Relaxed structures: Ni

The outermost plane of Ni on both faces of a (111) film of Ni was replaced by Fe, Co or Au. The film has 5 atoms in its cell. They relaxed, at the in-plane lattice that an earlier step gave it.

A (111) film of Ni, about 10 Å thick, spin-polarized, relaxed in PBEsol (GPAW):
5
Lattice="2.4511 0 0 -1.2256 2.1228 0 0 0 20.9936" pbc="T T F"
Ni 0 1.415 6.52
Ni 1.226 0.708 8.497
Ni 0 0 10.497
Ni 0 1.415 12.497
Ni 1.226 0.708 14.473

A (111) film of Ni, about 10 Å thick, with Fe for the outermost Ni, spin-polarized, relaxed in PBEsol (GPAW):
5
Lattice="2.4511 0 0 -1.2256 2.1228 0 0 0 20.9538" pbc="T T F"
Fe 0 1.415 6.435
Ni 1.226 0.708 8.445
Ni 0 0 10.477
Ni 0 1.415 12.509
Fe 1.226 0.708 14.519

A (111) film of Ni, about 10 Å thick, with Co for the outermost Ni, spin-polarized, relaxed in PBEsol (GPAW):
5
Lattice="2.4511 0 0 -1.2256 2.1228 0 0 0 20.9538" pbc="T T F"
Co 0 1.415 6.492
Ni 1.226 0.708 8.455
Ni 0 0 10.477
Ni 0 1.415 12.499
Co 1.226 0.708 14.462

A (111) film of Ni, about 10 Å thick, with Au for the outermost Ni, spin-polarized, relaxed in PBEsol (GPAW) (doubtful):
5
Lattice="2.4511 0 0 -1.2256 2.1228 0 0 0 20.9538" pbc="T T F"
Au 0 1.415 6.034
Ni 1.226 0.708 8.498
Ni 0 0 10.477
Ni 0 1.415 12.455
Au 1.226 0.708 14.92
